Relaxed structures: Y8GaP3Se4

One point defect at a time was put into Y8GaP3Se4: P vacancy; Se-on-P antisite. The perfect cell has 32 atoms. Its lattice was held, and the atoms relaxed.

A neutral P vacancy in Y8GaP3Se4 (R-3m), 32-atom cell, relaxed in r2SCAN:
{"group": "C2/m", "cell": {"a": 14.052, "b": 8.113, "c": 14.215, "beta": 109.24}, "sites": [["Ga", "2a", 0, 0, 0], ["Ga", "2d", 0, 0.5, 0.5], ["P", "2b", 0, 0.5, 0], ["P", "4e", 0.25, 0.25, 0], ["P", "4f", 0.25, 0.25, 0.5], ["Se", "4i", 0.2494, 0, 0.7497], ["Se", "4i", 0.25, 0.5, 0.749], ["Se", "8j", 0.0003, 0.2489, 0.7488], ["Y", "4i", 0.1277, 0, 0.8834], ["Y", "4i", 0.1281, 0.5, 0.8852], ["Y", "4i", 0.1289, 0.5, 0.3844], ["Y", "4i", 0.1318, 0, 0.384], ["Y", "8j", 0.1218, 0.2506, 0.1167], ["Y", "8j", 0.1244, 0.2536, 0.6178]]}

A neutral P vacancy in Y8GaP3Se4 (R-3m), 32-atom cell, relaxed in PBEsol:
{"group": "C2/m", "cell": {"a": 13.864, "b": 8.004, "c": 14.005, "beta": 109.27}, "sites": [["Ga", "2a", 0, 0, 0], ["Ga", "2d", 0, 0.5, 0.5], ["P", "2b", 0, 0.5, 0], ["P", "4e", 0.25, 0.25, 0], ["P", "4f", 0.25, 0.25, 0.5], ["Se", "4i", 0.2497, 0, 0.7498], ["Se", "4i", 0.25, 0.5, 0.7488], ["Se", "8j", 0.0003, 0.2492, 0.7488], ["Y", "4i", 0.1279, 0.5, 0.8844], ["Y", "4i", 0.1285, 0, 0.8817], ["Y", "4i", 0.1295, 0.5, 0.3829], ["Y", "4i", 0.1311, 0, 0.3834], ["Y", "8j", 0.123, 0.2526, 0.1184], ["Y", "8j", 0.1254, 0.2517, 0.6194]]}

A neutral Se-on-P antisite in Y8GaP3Se4 (R-3m), 32-atom cell, relaxed in r2SCAN:
{"group": "C2/m", "cell": {"a": 14.052, "b": 8.113, "c": 14.215, "beta": 109.24}, "sites": [["Ga", "2a", 0, 0, 0], ["Ga", "2d", 0, 0.5, 0.5], ["P", "2b", 0, 0.5, 0], ["P", "4e", 0.25, 0.25, 0], ["P", "4f", 0.25, 0.25, 0.5], ["Se", "2c", 0, 0, 0.5], ["Se", "4i", 0.2493, 0, 0.2476], ["Se", "4i", 0.2495, 0, 0.7495], ["Se", "8j", 0, 0.2492, 0.2507], ["Y", "4i", 0.1277, 0, 0.8836], ["Y", "4i", 0.1278, 0.5, 0.3834], ["Y", "4i", 0.1282, 0.5, 0.8861], ["Y", "4i", 0.1334, 0, 0.383], ["Y", "8j", 0.1216, 0.2508, 0.1159], ["Y", "8j", 0.1253, 0.2572, 0.6189]]}

A neutral Se-on-P antisite in Y8GaP3Se4 (R-3m), 32-atom cell, relaxed in PBEsol:
{"group": "C2/m", "cell": {"a": 13.864, "b": 8.004, "c": 14.005, "beta": 109.27}, "sites": [["Ga", "2a", 0, 0, 0], ["Ga", "2d", 0, 0.5, 0.5], ["P", "2b", 0, 0.5, 0], ["P", "4e", 0.25, 0.25, 0], ["P", "4f", 0.25, 0.25, 0.5], ["Se", "2c", 0, 0, 0.5], ["Se", "4i", 0.2491, 0, 0.2473], ["Se", "4i", 0.2498, 0, 0.7498], ["Se", "8j", 0, 0.2493, 0.7494], ["Y", "4i", 0.1279, 0.5, 0.8853], ["Y", "4i", 0.1285, 0.5, 0.382], ["Y", "4i", 0.1285, 0, 0.8821], ["Y", "4i", 0.1328, 0, 0.3824], ["Y", "8j", 0.1228, 0.2527, 0.1174], ["Y", "8j", 0.1263, 0.2549, 0.6203]]}
